Relaxed structures: Ti2VGe2

One point defect at a time was put into Ti2VGe2: Ge-on-V antisite; Ti-on-Ge antisite. The perfect cell has 30 atoms. Its lattice was held, and the atoms relaxed.

Ti2VGe2 (P4/mbm), relaxed in r2SCAN+D3(BJ)-ATM+SOC:
{"group": "P4/mbm", "cell": {"a": 6.544, "c": 3.529}, "sites": [["Ge", "4h", 0.1343, 0.3657, 0.5], ["Ti", "4g", 0.1702, 0.6702, 0], ["V", "2b", 0, 0, 0.5]]}

A neutral Ge-on-V antisite in Ti2VGe2 (P4/mbm), 30-atom cell, relaxed in r2SCAN:
{"group": "P4/m", "cell": {"a": 6.564, "c": 10.639}, "sites": [["Ge", "1a", 0, 0, 0], ["Ge", "4j", 0.1408, 0.3782, 0], ["Ge", "8l", 0.1349, 0.3654, 0.3338], ["Ti", "4k", 0.1691, 0.6707, 0.5], ["Ti", "8l", 0.1717, 0.6689, 0.1672], ["V", "1c", 0.5, 0.5, 0], ["V", "2g", 0, 0, 0.338], ["V", "2h", 0.5, 0.5, 0.3273]]}

A neutral Ge-on-V antisite in Ti2VGe2 (P4/mbm), 30-atom cell, relaxed in PBEsol:
{"group": "P4/m", "cell": {"a": 6.54, "c": 10.492}, "sites": [["Ge", "1a", 0, 0, 0], ["Ge", "4j", 0.1417, 0.3779, 0], ["Ge", "8l", 0.1354, 0.3649, 0.3338], ["Ti", "4k", 0.1686, 0.6698, 0.5], ["Ti", "8l", 0.1702, 0.6689, 0.1672], ["V", "1c", 0.5, 0.5, 0], ["V", "2g", 0, 0, 0.3385], ["V", "2h", 0.5, 0.5, 0.3279]]}

A neutral Ge-on-V antisite in Ti2VGe2 (P4/mbm), 30-atom cell, relaxed in r2SCAN+D3(BJ)-ATM+SOC:
{"group": "P4/m", "cell": {"a": 6.544, "c": 10.587}, "sites": [["Ge", "1a", 0, 0, 0], ["Ge", "4j", 0.1406, 0.3782, 0], ["Ge", "8l", 0.1348, 0.3656, 0.3338], ["Ti", "4k", 0.1693, 0.6707, 0.5], ["Ti", "8l", 0.1715, 0.6693, 0.1672], ["V", "1c", 0.5, 0.5, 0], ["V", "2g", 0, 0, 0.3372], ["V", "2h", 0.5, 0.5, 0.3278]]}

A neutral Ti-on-Ge antisite in Ti2VGe2 (P4/mbm), 30-atom cell, relaxed in r2SCAN:
{"group": "Amm2", "cell": {"a": 10.639, "b": 9.284, "c": 9.284}, "sites": [["Ge", "2a", 0, 0, 0.1356], ["Ge", "4c", 0.3265, 0, 0.865], ["Ge", "4c", 0.3352, 0, 0.1351], ["Ge", "4d", 0, 0.1361, 0.4945], ["Ge", "8f", 0.3359, 0.1345, 0.5008], ["Ti", "2a", 0, 0, 0.8645], ["Ti", "2b", 0.5, 0, 0.3305], ["Ti", "2b", 0.5, 0, 0.6745], ["Ti", "4c", 0.1652, 0, 0.663], ["Ti", "4c", 0.1688, 0, 0.3314], ["Ti", "4e", 0.5, 0.1684, 0.9973], ["Ti", "8f", 0.1688, 0.1726, 0.0066], ["V", "4d", 0, 0.2479, 0.7459], ["V", "8f", 0.3352, 0.249, 0.2503]]}

A neutral Ti-on-Ge antisite in Ti2VGe2 (P4/mbm), 30-atom cell, relaxed in PBEsol:
{"group": "Amm2", "cell": {"a": 10.492, "b": 9.25, "c": 9.25}, "sites": [["Ge", "2a", 0, 0, 0.136], ["Ge", "4c", 0.3264, 0, 0.8644], ["Ge", "4c", 0.3354, 0, 0.1356], ["Ge", "4d", 0, 0.1363, 0.4946], ["Ge", "8f", 0.3359, 0.1352, 0.5007], ["Ti", "2a", 0, 0, 0.8639], ["Ti", "2b", 0.5, 0, 0.3311], ["Ti", "2b", 0.5, 0, 0.6739], ["Ti", "4c", 0.1656, 0, 0.6624], ["Ti", "4c", 0.1689, 0, 0.3318], ["Ti", "4e", 0.5, 0.1675, 0.9968], ["Ti", "8f", 0.1685, 0.1716, 0.007], ["V", "4d", 0, 0.2475, 0.7462], ["V", "8f", 0.3351, 0.2491, 0.2501]]}

A neutral Ti-on-Ge antisite in Ti2VGe2 (P4/mbm), 30-atom cell, relaxed in r2SCAN+D3(BJ)-ATM+SOC:
{"group": "Amm2", "cell": {"a": 10.587, "b": 9.254, "c": 9.254}, "sites": [["Ge", "2a", 0, 0, 0.1355], ["Ge", "4c", 0.3263, 0, 0.8651], ["Ge", "4c", 0.3352, 0, 0.1349], ["Ge", "4d", 0, 0.136, 0.4945], ["Ge", "8f", 0.3359, 0.1344, 0.5009], ["Ti", "2a", 0, 0, 0.8644], ["Ti", "2b", 0.5, 0, 0.3305], ["Ti", "2b", 0.5, 0, 0.6746], ["Ti", "4c", 0.1651, 0, 0.663], ["Ti", "4c", 0.1689, 0, 0.3314], ["Ti", "4e", 0.5, 0.1684, 0.9972], ["Ti", "8f", 0.1687, 0.1726, 0.0065], ["V", "4d", 0, 0.248, 0.7459], ["V", "8f", 0.3351, 0.249, 0.2503]]}
